Computed properties of SrMgGe3 (Cmcm)

The starting structure is a calculated one from the Alexandria database (agm005891894).

The geometry is from r2SCAN (our DFT code, 500 eV cutoff) under symmetry constraints. Values from PBEsol (our DFT code) and the machine-learned potential PET-MAD-S 1.6 follow a separate relaxation.

Computing times, on virtual CPUs of a shared AMD EPYC server
Method | k-points | One run
r2SCAN (our DFT code) | 8×7×7 | 2 min on 1 CPU
r2SCAN (GPAW) | 8×7×7 | not given
PBEsol (our DFT code) | 8×7×7 | 83 s on 1 CPU
MGGAC (VASP) | 8×7×7 | not given
r2SCAN+rVV10 (VASP) | 8×7×7 | not given
HSE06 (our DFT code) | 8×7×7 | 1.7 min on 16 CPUs
PET-MAD-S 1.6 | n/a | under 1 s on 1 CPU
One run is the wall time to compute the 10-atom cell from scratch, at fixed geometry with those k-points, plus any analysis of its bands, orbitals and charges, which differs between methods.

The density of states is a broadened average over interpolated bands, and can be 20% or more from the value at the Fermi level itself.

The crystal is orthorhombic (Cmcm). Its primitive cell in extended XYZ format, in Å:
10
Lattice="0 0 -3.997 -4.3319 0 0 -2.1659 13.5803 0" pbc="T T T"
Mg -2.166 8.009 -2.998
Mg -4.332 5.572 -0.999
Ge -4.332 9.856 -2.998
Ge -2.166 3.724 -0.999
Ge -4.332 12.869 -2.998
Ge -2.166 0.711 -0.999
Ge -2.166 5.291 -2.998
Ge -4.332 8.289 -0.999
Sr -4.332 2.182 -2.998
Sr -2.166 11.398 -0.999

Property | Method and value
Formation energy (eV/atom) | r2SCAN gives −0.354, PBEsol gives −0.357, PET-MAD-S 1.6 gives −0.359
Volume per atom (Å³) | r2SCAN gives 23.51, PBEsol gives 22.92, PET-MAD-S 1.6 gives 23.29
Bulk modulus (GPa) | PET-MAD-S 1.6 gives 46
Density of states at E_F (states/eV per atom) | r2SCAN gives 0.29, PBEsol gives 0.33
Highest phonon at Γ (cm⁻¹) | PBEsol gives 253, PET-MAD-S 1.6 gives 271

It has no band gap in r2SCAN. It has none in HSE06 either.

At 0 K, PBEsol finds almost no stiffness against one strain.